Crystal record: Ba2BiTaS6 (R-3)

The starting structure is that of Ba2BiTaO6 (R-3), with O replaced by S.

How was it computed?
The geometry is from PBE (VASP, 450 eV cutoff) under symmetry constraints. Single-point runs followed with the hybrid HSE06@PBE (GPAW). Values from the machine-learned potential PET-OMat-S follow a separate relaxation.

Computing times, on virtual CPUs of a shared server
Method | k-points | One run
PBE (VASP) | 4×4×4 | not given
HSE06@PBE (GPAW) | 2×2×2 | 1.7 min on 2 CPUs
PET-OMat-S | n/a | under 1 s on 1 CPU
One run is the wall time to compute the 10-atom cell from scratch, at fixed geometry with those k-points, plus any analysis of its bands, orbitals and charges, which differs between methods.

A machine-learned potential finds that this structure, once disturbed, distorts and gains at least 11 meV per atom. Spin-orbit coupling is left out of the properties listed below, though the crystal holds Bi. The formation energy's elemental references include the S8 molecule. In PBE, the valence edge lies off the points of symmetry and was only roughly located, which at times puts the hole mass 10% or more off.

What does the calculation predict?
Property | Method and value
Band gap (eV) | PBE gives 0.88, HSE06@PBE gives 1.66
Formation energy (eV/atom) | PBE gives −1.233, PET-OMat-S gives −1.238
Volume per atom (Å³) | PBE gives 26.72, PET-OMat-S gives 26.69
Harmonic-mean electron mass (m_e) | PBE gives 0.213
Harmonic-mean hole mass (m_e) | PBE gives 0.91

In PBE the gap is indirect; the valence edge is mainly S p; the conduction edge is mainly Ta d. mBJ in the program VASP has no result, as it failed a test of convergence.

What is known of its stability?
At 0 K, PET-OMat-S finds it unstable against strain.

Where are the atoms?
data_Ba2BiTaS6
_symmetry_space_group_name_H-M 'R-3'
_symmetry_Int_Tables_number 148
_cell_length_a 7.373
_cell_length_b 7.373
_cell_length_c 17.026
_cell_angle_alpha 90
_cell_angle_beta 90
_cell_angle_gamma 120
loop_
_atom_site_label
_atom_site_fract_x
_atom_site_fract_y
_atom_site_fract_z
S1 0.1058 0.3621 0.0848
Ba1 0 0 0.2559
Ta1 0 0 0.5
Bi1 0 0 0